Computed properties of Fe3Co5 (P3m1)

The starting structure is that of Co (P6_3/mmc), with 3/8 of the Co replaced by Fe in one ordered arrangement.

Method
We optimised the atoms and lattice with plane-wave PBEsol in VASP, keeping the symmetry. We then ran LDA (GPAW) on the result. For comparison we relaxed it with the machine-learned potential MACE-MPA-0.

Computing times, on virtual CPUs of a shared server
Method | k-points | One run
PBEsol (VASP) | 18×18×3 | not given
LDA (GPAW) | 18×18×3 | 33 min on 8 CPUs
MACE-MPA-0 | n/a | under 1 s on 1 CPU
One run is the wall time to compute the 8-atom cell from scratch, at fixed geometry with those k-points, plus any analysis of its bands, orbitals and charges, which differs between methods.

The density of states is a broadened average over interpolated bands, and can be 20% or more from the value at the Fermi level itself. The spins were started parallel, and another order may lie lower.

Structure
The crystal is trigonal (P3m1). Its primitive cell in extended XYZ format, in Å:
8
Lattice="2.445 0 0 -1.2225 2.1174 0 0 0 15.8179" pbc="T T T"
Fe 0 0 3.029
Fe 1.222 0.706 4.895
Fe 1.222 0.706 12.864
Co 1.222 0.706 1.072
Co 0 0 6.855
Co 1.222 0.706 8.83
Co 0 0 10.804
Co 0 0 14.922

Properties
Formation energy (eV/atom): PBEsol gives 0.047, MACE-MPA-0 gives 0.065
Spin moment per atom (μB): PBEsol gives 1.10, LDA gives 0.98
Volume per atom (Å³): PBEsol gives 10.24, MACE-MPA-0 gives 11.55
Bulk modulus (GPa): MACE-MPA-0 gives 146
Density of states at E_F (states/eV per atom): PBEsol gives 1.24, LDA gives 1.45

It has no band gap in PBEsol, and the states at the Fermi level are mainly Co d and Fe d. The force field MEAM disagrees on the bulk modulus, giving 198 GPa.

Stability
At 0 K, MACE-MPA-0 finds no imaginary vibration at the zone centre. In PBEsol it is unstable against its elements.